Relaxed structures: CoAuAgSn2

In CoAuAgSn2, the spins of the Co atoms were started parallel, alternating in sign from one plane of Co to the next, or absent. Indices refer to the conventional cell of the ordered crystal (P3m1). The atoms, the lattice and the sizes of the moments relaxed in each state.

CoAuAgSn2 (P3m1), spins ferromagnetic, relaxed in PBEsol (VASP):
{"group": "P3m1", "cell": {"a": 4.353, "c": 5.664}, "sites": [["Ag", "1b", "1/3", "2/3", 0.8012], ["Au", "1a", 0, 0, 0.0349], ["Co", "1a", 0, 0, 0.5185], ["Sn", "1b", "1/3", "2/3", 0.2828], ["Sn", "1c", "2/3", "1/3", 0.6126]]}

CoAuAgSn2 (P3m1), spins ferromagnetic, relaxed in SOGGA (VASP):
{"group": "P3m1", "cell": {"a": 4.339, "c": 5.612}, "sites": [["Ag", "1b", "1/3", "2/3", 0.7999], ["Au", "1a", 0, 0, 0.0335], ["Co", "1a", 0, 0, 0.5192], ["Sn", "1b", "1/3", "2/3", 0.2832], ["Sn", "1c", "2/3", "1/3", 0.6142]]}

CoAuAgSn2 (P3m1), spins alternating (0001) planes, relaxed in PBEsol (VASP):
{"group": "P3m1", "cell": {"a": 4.35, "c": 5.664}, "sites": [["Ag", "1b", "1/3", "2/3", 0.8014], ["Au", "1a", 0, 0, 0.0348], ["Co", "1a", 0, 0, 0.518], ["Sn", "1b", "1/3", "2/3", 0.283], ["Sn", "1c", "2/3", "1/3", 0.6128]]}

CoAuAgSn2 (started in P3m1), spins alternating (10-10) planes, relaxed in PBEsol (VASP):
{"group": "Cm", "cell": {"a": 7.456, "b": 4.395, "c": 5.671, "beta": 90.26}, "sites": [["Ag", "2a", 0.0016, 0, 0.8018], ["Au", "2a", 0.3401, 0, 0.035], ["Co", "2a", 0.3276, 0, 0.5176], ["Sn", "2a", 0.1644, 0.5, 0.6127], ["Sn", "2a", 0.4997, 0.5, 0.283]]}

CoAuAgSn2 (started in P3m1), spins alternating (10-11) planes, relaxed in PBEsol (VASP):
{"group": "Cm", "cell": {"a": 7.533, "b": 4.36, "c": 5.658, "beta": 90.08}, "sites": [["Ag", "2a", 0.4998, 0.5, 0.1989], ["Au", "2a", 0.1656, 0.5, 0.9653], ["Co", "2a", 0.1678, 0.5, 0.4815], ["Sn", "2a", 0.3338, 0, 0.3871], ["Sn", "2a", 0.4996, 0.5, 0.7171]]}

CoAuAgSn2 (P3m1), no spin, relaxed in PBEsol (VASP):
{"group": "P3m1", "cell": {"a": 4.354, "c": 5.663}, "sites": [["Ag", "1b", "1/3", "2/3", 0.8012], ["Au", "1a", 0, 0, 0.0349], ["Co", "1a", 0, 0, 0.5185], ["Sn", "1b", "1/3", "2/3", 0.2828], ["Sn", "1c", "2/3", "1/3", 0.6126]]}

CoAuAgSn2 (P3m1), no spin, relaxed in SOGGA (VASP):
{"group": "P3m1", "cell": {"a": 4.339, "c": 5.613}, "sites": [["Ag", "1b", "1/3", "2/3", 0.8], ["Au", "1a", 0, 0, 0.0335], ["Co", "1a", 0, 0, 0.5191], ["Sn", "1b", "1/3", "2/3", 0.2832], ["Sn", "1c", "2/3", "1/3", 0.6142]]}
